Relaxed structures: LaY2LuO6

In LaY2LuO6, every La atom was replaced by Al or Sc. Each began in the structure of LaY2LuO6, and the atoms and the lattice relaxed within its symmetry.

LaY2LuO6 (P3m1), relaxed in HSE06 (our DFT code):
{"group": "P3m1", "cell": {"a": 3.703, "c": 11.79}, "sites": [["La", "1b", "1/3", "2/3", 0.1215], ["Lu", "1b", "1/3", "2/3", 0.6236], ["O", "1a", 0, 0, 0.5077], ["O", "1a", 0, 0, 0.9893], ["O", "1b", "1/3", "2/3", 0.3366], ["O", "1b", "1/3", "2/3", 0.8152], ["O", "1c", "2/3", "1/3", 0.1879], ["O", "1c", "2/3", "1/3", 0.6715], ["Y", "1c", "2/3", "1/3", 0.3839], ["Y", "1c", "2/3", "1/3", 0.8628]]}

LaY2LuO6 (P3m1), relaxed in AM05 (VASP):
{"group": "P3m1", "cell": {"a": 3.695, "c": 11.68}, "sites": [["La", "1b", "1/3", "2/3", 0.1212], ["Lu", "1b", "1/3", "2/3", 0.6231], ["O", "1a", 0, 0, 0.5077], ["O", "1a", 0, 0, 0.9897], ["O", "1b", "1/3", "2/3", 0.3363], ["O", "1b", "1/3", "2/3", 0.8154], ["O", "1c", "2/3", "1/3", 0.1881], ["O", "1c", "2/3", "1/3", 0.6711], ["Y", "1c", "2/3", "1/3", 0.3841], ["Y", "1c", "2/3", "1/3", 0.8633]]}

LaY2LuO6 (P3m1), relaxed in TM (VASP):
{"group": "P3m1", "cell": {"a": 3.715, "c": 11.7}, "sites": [["La", "1b", "1/3", "2/3", 0.1204], ["Lu", "1b", "1/3", "2/3", 0.6251], ["O", "1a", 0, 0, 0.5078], ["O", "1a", 0, 0, 0.9877], ["O", "1b", "1/3", "2/3", 0.3356], ["O", "1b", "1/3", "2/3", 0.816], ["O", "1c", "2/3", "1/3", 0.1868], ["O", "1c", "2/3", "1/3", 0.671], ["Y", "1c", "2/3", "1/3", 0.3852], ["Y", "1c", "2/3", "1/3", 0.8644]]}

AlY2LuO6 (P3m1), unstable to distortion according to a learned potential, relaxed in PBEsol (our DFT code):
{"group": "P3m1", "cell": {"a": 3.502, "c": 11.342}, "sites": [["Al", "1b", "1/3", "2/3", 0.1387], ["Lu", "1b", "1/3", "2/3", 0.633], ["O", "1a", 0, 0, 0.0094], ["O", "1a", 0, 0, 0.4875], ["O", "1b", "1/3", "2/3", 0.3013], ["O", "1b", "1/3", "2/3", 0.8262], ["O", "1c", "2/3", "1/3", 0.1563], ["O", "1c", "2/3", "1/3", 0.6724], ["Y", "1c", "2/3", "1/3", 0.3748], ["Y", "1c", "2/3", "1/3", 0.9003]]}

AlY2LuO6 (P3m1), unstable to distortion according to a learned potential, relaxed in r2SCAN (our DFT code):
{"group": "P3m1", "cell": {"a": 3.511, "c": 11.478}, "sites": [["Al", "1b", "1/3", "2/3", 0.1413], ["Lu", "1b", "1/3", "2/3", 0.6338], ["O", "1a", 0, 0, 0.0089], ["O", "1a", 0, 0, 0.4863], ["O", "1b", "1/3", "2/3", 0.3007], ["O", "1b", "1/3", "2/3", 0.8254], ["O", "1c", "2/3", "1/3", 0.1565], ["O", "1c", "2/3", "1/3", 0.6701], ["Y", "1c", "2/3", "1/3", 0.3756], ["Y", "1c", "2/3", "1/3", 0.9015]]}

AlY2LuO6 (P3m1), unstable to distortion according to a learned potential, relaxed in AM05 (VASP):
{"group": "P3m1", "cell": {"a": 3.506, "c": 11.371}, "sites": [["Al", "1b", "1/3", "2/3", 0.1386], ["Lu", "1b", "1/3", "2/3", 0.633], ["O", "1a", 0, 0, 0.0096], ["O", "1a", 0, 0, 0.487], ["O", "1b", "1/3", "2/3", 0.3012], ["O", "1b", "1/3", "2/3", 0.8267], ["O", "1c", "2/3", "1/3", 0.1564], ["O", "1c", "2/3", "1/3", 0.6727], ["Y", "1c", "2/3", "1/3", 0.3742], ["Y", "1c", "2/3", "1/3", 0.9005]]}

ScY2LuO6 (P3m1), unstable to distortion according to a learned potential, relaxed in HSE06 (our DFT code):
{"group": "P3m1", "cell": {"a": 3.567, "c": 11.514}, "sites": [["Lu", "1b", "1/3", "2/3", 0.6299], ["O", "1a", 0, 0, 0.0046], ["O", "1a", 0, 0, 0.4935], ["O", "1b", "1/3", "2/3", 0.3123], ["O", "1b", "1/3", "2/3", 0.8239], ["O", "1c", "2/3", "1/3", 0.1671], ["O", "1c", "2/3", "1/3", 0.6741], ["Sc", "1b", "1/3", "2/3", 0.132], ["Y", "1c", "2/3", "1/3", 0.3751], ["Y", "1c", "2/3", "1/3", 0.8875]]}

ScY2LuO6 (P3m1), unstable to distortion according to a learned potential, relaxed in PBEsol (our DFT code):
{"group": "P3m1", "cell": {"a": 3.557, "c": 11.384}, "sites": [["Lu", "1b", "1/3", "2/3", 0.6297], ["O", "1a", 0, 0, 0.0046], ["O", "1a", 0, 0, 0.4942], ["O", "1b", "1/3", "2/3", 0.3125], ["O", "1b", "1/3", "2/3", 0.8234], ["O", "1c", "2/3", "1/3", 0.1667], ["O", "1c", "2/3", "1/3", 0.6741], ["Sc", "1b", "1/3", "2/3", 0.1313], ["Y", "1c", "2/3", "1/3", 0.3759], ["Y", "1c", "2/3", "1/3", 0.8877]]}

ScY2LuO6 (P3m1), unstable to distortion according to a learned potential, relaxed in r2SCAN (our DFT code):
{"group": "P3m1", "cell": {"a": 3.571, "c": 11.5}, "sites": [["Lu", "1b", "1/3", "2/3", 0.63], ["O", "1a", 0, 0, 0.0044], ["O", "1a", 0, 0, 0.4943], ["O", "1b", "1/3", "2/3", 0.3125], ["O", "1b", "1/3", "2/3", 0.823], ["O", "1c", "2/3", "1/3", 0.1668], ["O", "1c", "2/3", "1/3", 0.6734], ["Sc", "1b", "1/3", "2/3", 0.1318], ["Y", "1c", "2/3", "1/3", 0.3762], ["Y", "1c", "2/3", "1/3", 0.8876]]}

ScY2LuO6 (P3m1), unstable to distortion according to a learned potential, relaxed in AM05 (VASP):
{"group": "P3m1", "cell": {"a": 3.562, "c": 11.418}, "sites": [["Lu", "1b", "1/3", "2/3", 0.6295], ["O", "1a", 0, 0, 0.0044], ["O", "1a", 0, 0, 0.494], ["O", "1b", "1/3", "2/3", 0.3127], ["O", "1b", "1/3", "2/3", 0.8237], ["O", "1c", "2/3", "1/3", 0.1671], ["O", "1c", "2/3", "1/3", 0.6744], ["Sc", "1b", "1/3", "2/3", 0.1313], ["Y", "1c", "2/3", "1/3", 0.3755], ["Y", "1c", "2/3", "1/3", 0.8874]]}
